Relaxed structures: VO2

A uniaxial stress strained VO2 along [110]. Positive strain is tensile. The atoms and the rest of the lattice relaxed, so that the only stress is the imposed one.

VO2 (P42/mnm), -3% uniaxial strain along [110], spin-polarized, relaxed in r2SCAN (VASP):
{"group": "Cmmm", "cell": {"a": 6.234, "b": 6.419, "c": 2.869}, "sites": [["O", "4h", 0.1997, 0.5, 0.5], ["O", "4i", 0, 0.1998, 0], ["V", "2b", 0, 0.5, 0], ["V", "2d", 0, 0, 0.5]]}

VO2 (P42/mnm), -3% uniaxial strain along [110], spin-polarized, relaxed in PBEsol (VASP):
{"group": "Cmmm", "cell": {"a": 6.228, "b": 6.409, "c": 2.843}, "sites": [["O", "4h", 0.2005, 0.5, 0.5], ["O", "4i", 0, 0.2009, 0], ["V", "2b", 0, 0.5, 0], ["V", "2d", 0, 0, 0.5]]}

VO2 (P42/mnm), +3% uniaxial strain along [110], spin-polarized, relaxed in r2SCAN (VASP):
{"group": "Cmmm", "cell": {"a": 6.434, "b": 6.62, "c": 2.813}, "sites": [["O", "4g", 0.1996, 0, 0], ["O", "4j", 0, 0.302, 0.5], ["V", "2b", 0, 0.5, 0], ["V", "2d", 0, 0, 0.5]]}

VO2 (P42/mnm), +3% uniaxial strain along [110], spin-polarized, relaxed in PBEsol (VASP):
{"group": "Cmmm", "cell": {"a": 6.429, "b": 6.613, "c": 2.777}, "sites": [["O", "4g", 0.2011, 0, 0], ["O", "4j", 0, 0.2996, 0.5], ["V", "2b", 0, 0.5, 0], ["V", "2d", 0, 0, 0.5]]}

VO2 (P42/mnm), +3% uniaxial strain along [110], other dimensions held, spin-polarized, relaxed in r2SCAN (VASP):
{"group": "Cmmm", "cell": {"a": 6.427, "b": 6.62, "c": 2.836}, "sites": [["O", "4g", 0.1988, 0, 0], ["O", "4j", 0, 0.3028, 0.5], ["V", "2b", 0, 0.5, 0], ["V", "2d", 0, 0, 0.5]]}

VO2 (P42/mnm), +3% uniaxial strain along [110], other dimensions held, spin-polarized, relaxed in PBEsol (VASP):
{"group": "Cmmm", "cell": {"a": 6.42, "b": 6.613, "c": 2.806}, "sites": [["O", "4g", 0.2003, 0, 0], ["O", "4j", 0, 0.3005, 0.5], ["V", "2b", 0, 0.5, 0], ["V", "2d", 0, 0, 0.5]]}
